Relaxed structures: LaAlO3

A uniaxial stress strained LaAlO3 along [11-20]. Positive strain is tensile. The atoms and the rest of the lattice relaxed, so that the only stress is the imposed one.

LaAlO3 (R-3c), -1% uniaxial strain along [11-20], relaxed in r2SCAN (VASP):
{"group": "C2/c", "cell": {"a": 9.31, "b": 5.31, "c": 5.352, "beta": 125.05}, "sites": [["Al", "4d", 0.25, 0.25, 0.5], ["La", "4e", 0, 0.25, 0.75], ["O", "4e", 0, 0.2541, 0.25], ["O", "8f", 0.248, 0.0256, 0.2224]]}

LaAlO3 (R-3c), -1% uniaxial strain along [11-20], relaxed in PBEsol (VASP):
{"group": "C2/c", "cell": {"a": 9.286, "b": 5.299, "c": 5.333, "beta": 124.99}, "sites": [["Al", "4d", 0.25, 0.25, 0.5], ["La", "4e", 0, 0.2502, 0.75], ["O", "4e", 0, 0.255, 0.25], ["O", "8f", 0.2476, 0.0312, 0.2165]]}

LaAlO3 (R-3c), +1% uniaxial strain along [11-20], relaxed in r2SCAN (VASP):
{"group": "C2/c", "cell": {"a": 9.247, "b": 5.418, "c": 5.353, "beta": 125.37}, "sites": [["Al", "4d", 0.25, 0.25, 0.5], ["La", "4e", 0, 0.2502, 0.75], ["O", "4e", 0, 0.2107, 0.25], ["O", "8f", 0.2301, 0.4998, 0.7303]]}

LaAlO3 (R-3c), +1% uniaxial strain along [11-20], relaxed in PBEsol (VASP):
{"group": "C2/c", "cell": {"a": 9.217, "b": 5.406, "c": 5.335, "beta": 125.36}, "sites": [["Al", "4d", 0.25, 0.25, 0.5], ["La", "4e", 0, 0.2508, 0.75], ["O", "4e", 0, 0.2036, 0.25], ["O", "8f", 0.2262, 0.4998, 0.226]]}

LaAlO3 (R-3c), +2% uniaxial strain along [11-20], relaxed in r2SCAN (VASP):
{"group": "C2/c", "cell": {"a": 9.223, "b": 5.471, "c": 5.35, "beta": 125.45}, "sites": [["Al", "4d", 0.25, 0.25, 0.5], ["La", "4e", 0, 0.2494, 0.75], ["O", "4e", 0, 0.2079, 0.25], ["O", "8f", 0.2288, 0.4997, 0.2285]]}

LaAlO3 (R-3c), +2% uniaxial strain along [11-20], relaxed in PBEsol (VASP):
{"group": "Imma", "cell": {"a": 5.331, "b": 7.489, "c": 5.46}, "sites": [["Al", "4a", 0, 0, 0], ["La", "4e", 0, 0.25, 0.4999], ["O", "4e", 0, 0.25, 0.951], ["O", "8g", 0.25, 0.0249, 0.25]]}

LaAlO3 (R-3c), +2% uniaxial strain along [11-20], other dimensions held, relaxed in r2SCAN (VASP):
{"group": "C2/c", "cell": {"a": 9.265, "b": 5.471, "c": 5.353, "beta": 125.12}, "sites": [["Al", "4d", 0.25, 0.25, 0.5], ["La", "4e", 0, 0.2498, 0.75], ["O", "4e", 0, 0.2083, 0.25], ["O", "8f", 0.229, 0.4929, 0.222]]}
